Crystal record: Hg4Sn2SiGeAs8 (Amm2)

This crystal was built from Zn2SnSiAs4 (I-42m) by replacing Zn by Hg, then replacing 50% of the Si by Ge in an ordered pattern.

VASP relaxed the cell in r2SCAN, with PBE PAW potentials (Si, Ge_d, As, Sn_d, Hg), a 500 eV cutoff, Gaussian smearing of 0.1 eV. That geometry also served for the hybrid HSE06 (VASP). A copy was also relaxed with PBEsol (VASP) and the machine-learned potential PET-MAD-S 1.6.

Computing times, on virtual CPUs of a shared Intel Xeon server
Method | k-points | One run
r2SCAN (VASP) | 5×5×4 | not given
r2SCAN (GPAW) | 5×5×4 | 43 min on 8 CPUs
PBEsol (VASP) | 5×5×4 | not given
HSE06 (VASP) | 6×6×4 | not given
PET-MAD-S 1.6 | n/a | under 1 s on 1 CPU
One run is the wall time to compute the 16-atom cell from scratch, at fixed geometry with those k-points, plus any analysis of its bands, orbitals and charges, which differs between methods. HSE06 (VASP) takes its exact exchange from every second k-point along each axis.

HSE06 tends to make a metal's bands too wide and its moments too large, so a GGA is often nearer to measurement. The density of states is a broadened average over interpolated bands, and can be 20% or more from the value at the Fermi level itself.

data_Hg4Sn2SiGeAs8
_symmetry_space_group_name_H-M 'Amm2'
_symmetry_Int_Tables_number 38
_cell_length_a 8.34
_cell_length_b 8.338
_cell_length_c 12.278
_cell_angle_alpha 90
_cell_angle_beta 90
_cell_angle_gamma 90
loop_
_atom_site_label
_atom_site_fract_x
_atom_site_fract_y
_atom_site_fract_z
Ge1 0 0 0.5
Si1 0.5 0 0.9999
Hg1 0.2526 0.2514 0.2499
As1 0 0.2653 0.1225
As2 0.5 0.23 0.1174
As3 0.2705 0 0.8819
As4 0.2354 0 0.3783
Sn1 0 0 0.0012
Sn2 0.5 0 0.4989

Property | Method and value
Formation energy (eV/atom) | r2SCAN gives 0.008, PBEsol gives 0.048, PET-MAD-S 1.6 gives −0.009
Volume per atom (Å³) | r2SCAN gives 26.68, PBEsol gives 26.44, PET-MAD-S 1.6 gives 26.63
Bulk modulus (GPa) | PET-MAD-S 1.6 gives 61
Density of states within 0.4 eV of E_F (states/eV per atom) | r2SCAN gives 0.15, HSE06 gives 0.08, PBEsol gives 0.20

It has no band gap in r2SCAN. It has none in HSE06 either.

At 0 K, PET-MAD-S 1.6 finds no imaginary vibration at the zone centre.